Relaxed structures: Cs2AgSbCl6

Hydrostatic pressure was applied to Cs2AgSbCl6. The atoms and the lattice relaxed at each pressure.

Cs2AgSbCl6 (Fm-3m), relaxed in r2SCAN (VASP):
{"group": "Fm-3m", "cell": {"a": 10.694}, "sites": [["Ag", "4b", 0, 0, 0.5], ["Cl", "24e", 0, 0, 0.2478], ["Cs", "8c", 0.25, 0.25, 0.25], ["Sb", "4a", 0, 0, 0]]}

Cs2AgSbCl6 (Fm-3m), relaxed in PBE (CP2K):
{"group": "Fm-3m", "cell": {"a": 10.873}, "sites": [["Ag", "4b", 0, 0, 0.5], ["Cl", "24e", 0, 0, 0.2477], ["Cs", "8c", 0.25, 0.25, 0.25], ["Sb", "4a", 0, 0, 0]]}

Cs2AgSbCl6 (Fm-3m), at 2 GPa, relaxed in r2SCAN (VASP):
{"group": "Fm-3m", "cell": {"a": 10.491}, "sites": [["Ag", "4b", 0, 0, 0.5], ["Cl", "24e", 0, 0, 0.2495], ["Cs", "8c", 0.25, 0.25, 0.25], ["Sb", "4a", 0, 0, 0]]}

Cs2AgSbCl6 (Fm-3m), at 2 GPa, relaxed in PBEsol (VASP):
{"group": "Fm-3m", "cell": {"a": 10.373}, "sites": [["Ag", "4b", 0, 0, 0.5], ["Cl", "24e", 0, 0, 0.2512], ["Cs", "8c", 0.25, 0.25, 0.25], ["Sb", "4a", 0, 0, 0]]}

Cs2AgSbCl6 (Fm-3m), at 2 GPa, relaxed in PBE (CP2K):
{"group": "Fm-3m", "cell": {"a": 10.627}, "sites": [["Ag", "4b", 0, 0, 0.5], ["Cl", "24e", 0, 0, 0.25], ["Cs", "8c", 0.25, 0.25, 0.25], ["Sb", "4a", 0, 0, 0]]}

Cs2AgSbCl6 (Fm-3m), at 4 GPa, relaxed in r2SCAN (VASP):
{"group": "Fm-3m", "cell": {"a": 10.336}, "sites": [["Ag", "4b", 0, 0, 0.5], ["Cl", "24e", 0, 0, 0.2506], ["Cs", "8c", 0.25, 0.25, 0.25], ["Sb", "4a", 0, 0, 0]]}

Cs2AgSbCl6 (Fm-3m), at 4 GPa, relaxed in PBEsol (VASP):
{"group": "Fm-3m", "cell": {"a": 10.227}, "sites": [["Ag", "4b", 0, 0, 0.5], ["Cl", "24e", 0, 0, 0.2521], ["Cs", "8c", 0.25, 0.25, 0.25], ["Sb", "4a", 0, 0, 0]]}

Cs2AgSbCl6 (Fm-3m), at 4 GPa, relaxed in PBE (CP2K):
{"group": "Fm-3m", "cell": {"a": 10.451}, "sites": [["Ag", "4b", 0, 0, 0.5], ["Cl", "24e", 0, 0, 0.2513], ["Cs", "8c", 0.25, 0.25, 0.25], ["Sb", "4a", 0, 0, 0]]}

Cs2AgSbCl6 (Fm-3m), at 6 GPa, relaxed in r2SCAN (VASP):
{"group": "Fm-3m", "cell": {"a": 10.212}, "sites": [["Ag", "4b", 0, 0, 0.5], ["Cl", "24e", 0, 0, 0.2513], ["Cs", "8c", 0.25, 0.25, 0.25], ["Sb", "4a", 0, 0, 0]]}

Cs2AgSbCl6 (Fm-3m), at 6 GPa, relaxed in PBEsol (VASP):
{"group": "Fm-3m", "cell": {"a": 10.106}, "sites": [["Ag", "4b", 0, 0, 0.5], ["Cl", "24e", 0, 0, 0.2527], ["Cs", "8c", 0.25, 0.25, 0.25], ["Sb", "4a", 0, 0, 0]]}

Cs2AgSbCl6 (Fm-3m), at 6 GPa, relaxed in PBE (CP2K):
{"group": "Fm-3m", "cell": {"a": 10.309}, "sites": [["Ag", "4b", 0, 0, 0.5], ["Cl", "24e", 0, 0, 0.2522], ["Cs", "8c", 0.25, 0.25, 0.25], ["Sb", "4a", 0, 0, 0]]}
